Crystal record: TlGeP (P3m1)

This crystal was derived from AlGeP (P3m1) by replacing Al by Tl.

How was it computed?
Structure relaxed by r2SCAN in the program VASP. Relaxed separately: PBEsol (VASP), the machine-learned potential PET-OMat-S and LDA (GPAW).

Computing times, on virtual CPUs of a shared Intel Xeon server
Method | k-points | One run
r2SCAN (VASP) | 11×11×4 | not given
PBEsol (VASP) | 11×11×4 | not given
LDA (GPAW) | 11×11×4 | 2 min on 2 CPUs
OFR2 (VASP) | 11×11×4 | not given
rSCAN (VASP) | 11×11×4 | not given
HSE06 (VASP) | 10×10×4 | not given
PET-OMat-S | n/a | under 1 s on 1 CPU
One run is the wall time to compute the 6-atom cell from scratch, at fixed geometry with those k-points, plus any analysis of its bands, orbitals and charges, which differs between methods. HSE06 (VASP) takes its exact exchange from every second k-point along each axis.

The formation energy's elemental references include orthorhombic P. Optical values are for the mean permittivity over polarisations, from direct transitions, broadened by 0.1 eV or more, and lack excitons, local fields and phonons. They have a k-mesh of their own (18×18×6), which can leave them a few per cent off. In tests on known crystals, the index and extinction at 193 nm were typically 0.1 off, and at times 0.6. The density of states is a broadened average over interpolated bands, and can be 20% or more from the value at the Fermi level itself.

Where are the atoms?
The crystal is trigonal, P3m1 (No. 156), with a = 4.177 Å, c = 10.317 Å. Its sites are Tl 1a (0, 0, 0.9864), 1b (1/3, 2/3, 0.3310); P 1b (1/3, 2/3, 0.0822), 1c (2/3, 1/3, 0.4250); Ge 1a (0, 0, 0.7263), 1c (2/3, 1/3, 0.6517).

What is known of its stability?
At 0 K, PET-OMat-S finds no imaginary vibration in a supercell of 24 atoms. In r2SCAN it is unstable against its elements.

What does the calculation predict?
Property | r2SCAN | PBEsol | PET-OMat-S | LDA
Formation energy (eV/atom) | 0.120 | 0.155 | 0.142 | 0.126
Volume per atom (Å³) | 25.98 | 25.69 | 27.11 | 24.89
Reflectance at 589 nm (%) | 41.7 | 42.7 | n/a | 42.7
Refractive index at 589 nm | 3.61 | 3.64 | n/a | 3.68
Extinction coefficient at 193 nm | 2.43 | 2.32 | n/a | 2.40
Bulk modulus (GPa) | n/a | 56 | 46 | n/a
Density of states at E_F (states/eV per atom) | 0.03 | 0.04 | n/a | 0.04
Shear modulus (GPa) | n/a | 31 | 27 | n/a

It has no band gap in r2SCAN, and the states at the Fermi level are mainly P p and Ge p. It has none in HSE06 either.